Hexagonal Ni3Au2Bi from first principles

This crystal was built from Ni3In2Bi (P-6m2; itself made from NiIn by substitution) by replacing In by Au.

How was it computed?
Structure relaxed by r2SCAN in our DFT code. Relaxed separately: the hybrid HSE06 (our DFT code), PBEsol (our DFT code) and the machine-learned potential SevenNet-0.

Computing times, on virtual CPUs of a shared AMD EPYC server
Method | k-points | One run
r2SCAN (our DFT code) | 8×8×8 | 57 s on 1 CPU
r2SCAN (VASP) | 8×8×8 | not given
PBEsol (our DFT code) | 8×8×8 | 35 s on 1 CPU
revTPSS (VASP) | 8×8×8 | not given
HSE06 (our DFT code) | 7×7×7 | 40 s on 6 CPUs
HISS (our DFT code) | 7×7×7 | 45 s on 6 CPUs
SevenNet-0 | n/a | under 1 s on 1 CPU
One run is the wall time to compute the 6-atom cell from scratch, at fixed geometry with those k-points, plus any analysis of its bands, orbitals and charges, which differs between methods.

The properties listed below are for a state with no moment on Ni. HSE06 tends to make a metal's bands too wide and its moments too large, so a GGA is often nearer to measurement. The density of states is a broadened average over interpolated bands, and can be 20% or more from the value at the Fermi level itself.

What does the calculation predict?
Property | r2SCAN | HSE06 | PBEsol | SevenNet-0
Formation energy (eV/atom) | 0.135 | 0.159 | 0.103 | 0.122
Volume per atom (Å³) | 16.77 | 16.67 | 16.48 | 16.84
Bulk modulus (GPa) | n/a | 127 | 138 | 117
Density of states at E_F (states/eV per atom) | 0.85 | 0.49 | 0.84 | n/a
Shear modulus (GPa) | n/a | n/a | 41 | 31
Debye temperature from elasticity (K) | n/a | n/a | 235 | 205
Highest phonon at Γ (cm⁻¹) | 243 | 238 | 252 | 227

It has no band gap in r2SCAN, and the states at the Fermi level are mainly Ni d. It has none in HSE06 or HISS either.

What is known of its stability?
At 0 K, r2SCAN finds no imaginary vibration at the zone centre. In r2SCAN it is unstable against its elements.

Where are the atoms?
The crystal is hexagonal (P-6m2). Its primitive cell in POSCAR format:
Ni3Au2Bi
1.0
5.1314 0 0
-2.5657 4.4439 0
0 0 4.412
Ni Au Bi
3 2 1
Direct
0.6594 0.8297 0
0.1703 0.8297 0
0.1703 0.3406 0
0.3333 0.6667 0.5
0.6667 0.3333 0
0 0 0.5